Relaxed structures: PtS

Biaxial strain was applied to PtS in the (001) plane. Positive strain is tensile. The atoms and the rest of the lattice relaxed, so that the only stress is the imposed one.

PtS (P42/mmc), -0.75% biaxial strain in the (001) plane, relaxed in PBEsol (our DFT code):
{"group": "P4_2/mmc", "cell": {"a": 3.449, "c": 6.106}, "sites": [["Pt", "2c", 0, 0.5, 0], ["S", "2e", 0, 0, 0.25]]}

PtS (P42/mmc), -0.75% biaxial strain in the (001) plane, relaxed in PBE (VASP):
{"group": "P4_2/mmc", "cell": {"a": 3.503, "c": 6.146}, "sites": [["Pt", "2c", 0, 0.5, 0], ["S", "2e", 0, 0, 0.25]]}

PtS (P42/mmc), +0.75% biaxial strain in the (001) plane, relaxed in PBEsol (our DFT code):
{"group": "P4_2/mmc", "cell": {"a": 3.501, "c": 6.029}, "sites": [["Pt", "2c", 0, 0.5, 0], ["S", "2e", 0, 0, 0.25]]}

PtS (P42/mmc), +0.75% biaxial strain in the (001) plane, relaxed in PBE (VASP):
{"group": "P4_2/mmc", "cell": {"a": 3.556, "c": 6.072}, "sites": [["Pt", "2c", 0, 0.5, 0], ["S", "2e", 0, 0, 0.25]]}

PtS (P42/mmc), +1.5% biaxial strain in the (001) plane, relaxed in PBEsol (our DFT code):
{"group": "P4_2/mmc", "cell": {"a": 3.527, "c": 5.991}, "sites": [["Pt", "2c", 0, 0.5, 0], ["S", "2e", 0, 0, 0.25]]}

PtS (P42/mmc), +1.5% biaxial strain in the (001) plane, relaxed in PBE (VASP):
{"group": "P4_2/mmc", "cell": {"a": 3.582, "c": 6.037}, "sites": [["Pt", "2c", 0, 0.5, 0], ["S", "2e", 0, 0, 0.25]]}

PtS (P42/mmc), +1.5% biaxial strain in the (001) plane, other dimensions held, relaxed in PBEsol (our DFT code):
{"group": "P4_2/mmc", "cell": {"a": 3.527, "c": 6.067}, "sites": [["Pt", "2c", 0, 0.5, 0], ["S", "2e", 0, 0, 0.25]]}

PtS (P42/mmc), +1.5% biaxial strain in the (001) plane, other dimensions held, relaxed in PBE (VASP):
{"group": "P4_2/mmc", "cell": {"a": 3.582, "c": 6.109}, "sites": [["Pt", "2c", 0, 0.5, 0], ["S", "2e", 0, 0, 0.25]]}
